Computed properties of InSbS4 (P-1)

This crystal was built from InSbSe4 (P2/m) by rearranging the In and Sb atoms into a pattern of space group P-1, then replacing Se by S.

Structure relaxed by PBEsol in our DFT code. Relaxed separately: the machine-learned potential SevenNet-l3i5.

Computing times, on virtual CPUs of a shared AMD EPYC server
Method | k-points | One run
PBEsol (our DFT code) | 4×5×4 | 1.9 min on 2 CPUs
r2SCAN (VASP) | 4×5×4 | not given
SevenNet-l3i5 | n/a | under 1 s on 1 CPU
One run is the wall time to compute the 24-atom cell from scratch, at fixed geometry with those k-points, plus any analysis of its bands, orbitals and charges, which differs between methods.

The formation energy's elemental references include the S8 molecule. The density of states is a broadened average over interpolated bands, and can be 20% or more from the value at the Fermi level itself.

Property | PBEsol | SevenNet-l3i5
Formation energy (eV/atom) | −0.283 | −0.253
Volume per atom (Å³) | 22.45 | 24.85
Bulk modulus (GPa) | n/a | 13
Density of states within 0.4 eV of E_F (states/eV per atom) | 0.29 | n/a

It has no band gap in PBEsol, and the states at the Fermi level are mainly S p.

At 0 K, SevenNet-l3i5 finds no imaginary vibration in a supercell of 48 atoms.

The crystal is triclinic, P-1 (No. 2), with a = 7.707 Å, b = 8.938 Å, c = 9.284 Å, α = 111.2°, β = 106.8°, γ = 101.0°. Its sites are S 2i (0.555, 0.117, 0.396), 2i (0.711, 0.159, 0.140), 2i (0.015, 0.593, 0.351), 2i (0.230, 0.657, 0.126), 2i (0.429, 0.476, 0.572), 2i (0.283, 0.248, 0.918), 2i (0.072, 0.032, 0.351), 2i (0.180, 0.216, 0.089); In 2i (0.051, 0.324, 0.381), 2i (0.215, 0.943, 0.128); Sb 2i (0.405, 0.168, 0.603), 2i (0.676, 0.421, 0.116).